Relaxed structures: WGe2

In WGe2, every W atom was replaced by Ti or V. Each began in the structure of WGe2, and the atoms and the lattice relaxed within its symmetry.

WGe2 (I4/mmm), relaxed in rSCAN (VASP):
{"group": "I4/mmm", "cell": {"a": 3.323, "c": 8.185}, "sites": [["Ge", "4e", 0, 0, 0.3377], ["W", "2a", 0, 0, 0]]}

TiGe2 (I4/mmm), unstable to distortion according to a learned potential, relaxed in LDA (our DFT code):
{"group": "I4/mmm", "cell": {"a": 3.296, "c": 8.457}, "sites": [["Ge", "4e", 0, 0, 0.3372], ["Ti", "2a", 0, 0, 0]]}

TiGe2 (I4/mmm), unstable to distortion according to a learned potential, relaxed in SOGGA11 (VASP):
{"group": "I4/mmm", "cell": {"a": 3.434, "c": 8.645}, "sites": [["Ge", "4e", 0, 0, 0.3373], ["Ti", "2a", 0, 0, 0]]}

TiGe2 (I4/mmm), unstable to distortion according to a learned potential, relaxed in rSCAN (VASP):
{"group": "I4/mmm", "cell": {"a": 3.363, "c": 8.509}, "sites": [["Ge", "4e", 0, 0, 0.3372], ["Ti", "2a", 0, 0, 0]]}

VGe2 (I4/mmm), relaxed in SOGGA11 (VASP):
{"group": "I4/mmm", "cell": {"a": 3.337, "c": 8.34}, "sites": [["Ge", "4e", 0, 0, 0.3386], ["V", "2a", 0, 0, 0]]}

VGe2 (I4/mmm), relaxed in rSCAN (VASP):
{"group": "I4/mmm", "cell": {"a": 3.256, "c": 8.167}, "sites": [["Ge", "4e", 0, 0, 0.3393], ["V", "2a", 0, 0, 0]]}

TiGe2 (I4/mmm), held on the lattice of WGe2, relaxed in LDA (our DFT code):
{"group": "I4/mmm", "cell": {"a": 3.283, "c": 8.133}, "sites": [["Ge", "4e", 0, 0, 0.337], ["Ti", "2a", 0, 0, 0]]}

TiGe2 (I4/mmm), held on the lattice of WGe2, relaxed in SOGGA11 (VASP):
{"group": "I4/mmm", "cell": {"a": 3.368, "c": 8.289}, "sites": [["Ge", "4e", 0, 0, 0.3356], ["Ti", "2a", 0, 0, 0]]}

TiGe2 (I4/mmm), held on the lattice of WGe2, relaxed in rSCAN (VASP):
{"group": "I4/mmm", "cell": {"a": 3.323, "c": 8.185}, "sites": [["Ge", "4e", 0, 0, 0.3364], ["Ti", "2a", 0, 0, 0]]}

TiGe2 (I4/mmm), held on the lattice of WGe2, relaxed in HSE06 (our DFT code):
{"group": "I4/mmm", "cell": {"a": 3.315, "c": 8.157}, "sites": [["Ge", "4e", 0, 0, 0.3363], ["Ti", "2a", 0, 0, 0]]}
